Computed properties of Li7Pt2 (P-31m)

Li7Pt2 was built from Pd7Au2 (P-31m) by replacing Pd by Li, then replacing Au by Pt.

r2SCAN: meta-GGA DFT (our DFT code), gave the structure
HSE06: hybrid DFT (our DFT code), relaxed for itself
PBEsol: plane-wave DFT (our DFT code), relaxed for itself
MACE-MPA-0: machine-learned potential, relaxed for itself

Computing times, on virtual CPUs of a shared AMD EPYC server
Method | k-points | One run
r2SCAN (our DFT code) | 8×8×5 | 31 s on 1 CPU
r2SCAN (GPAW) | 8×8×5 | not given
PBEsol (our DFT code) | 8×8×5 | 21 s on 1 CPU
MS2 (GPAW) | 8×8×5 | not given
HSE06 (our DFT code) | 8×8×5 | 43 s on 4 CPUs
MACE-MPA-0 | n/a | under 1 s on 1 CPU
One run is the wall time to compute the 9-atom cell from scratch, at fixed geometry with those k-points, plus any analysis of its bands, orbitals and charges, which differs between methods.

HSE06 tends to make a metal's bands too wide and its moments too large, so a GGA is often nearer to measurement. The density of states is a broadened average over interpolated bands, and can be 20% or more from the value at the Fermi level itself.

data_Li7Pt2
_symmetry_space_group_name_H-M 'P-31m'
_symmetry_Int_Tables_number 162
_cell_length_a 4.884
_cell_length_b 4.884
_cell_length_c 6.731
_cell_angle_alpha 90
_cell_angle_beta 90
_cell_angle_gamma 120
loop_
_atom_site_label
_atom_site_fract_x
_atom_site_fract_y
_atom_site_fract_z
Li1 0 0 0
Li2 0 0.3521 0.3045
Pt1 0.3333 0.6667 0

At 0 K, r2SCAN finds almost no stiffness against one strain, though PBEsol finds no imaginary vibration at the zone centre.

Property | r2SCAN | HSE06 | PBEsol | MACE-MPA-0
Formation energy (eV/atom) | −0.284 | −0.305 | −0.249 | −0.289
Volume per atom (Å³) | 15.45 | 15.52 | 15.09 | 15.80
Bulk modulus (GPa) | n/a | n/a | 39 | 37
Density of states at E_F (states/eV per atom) | 0.43 | 0.33 | 0.49 | n/a
Shear modulus (GPa) | n/a | n/a | 8 | 10
Debye temperature from elasticity (K) | n/a | n/a | 163 | 184
Highest phonon at Γ (cm⁻¹) | n/a | 439 | 441 | 385

It has no band gap in r2SCAN. It has none in HSE06 either.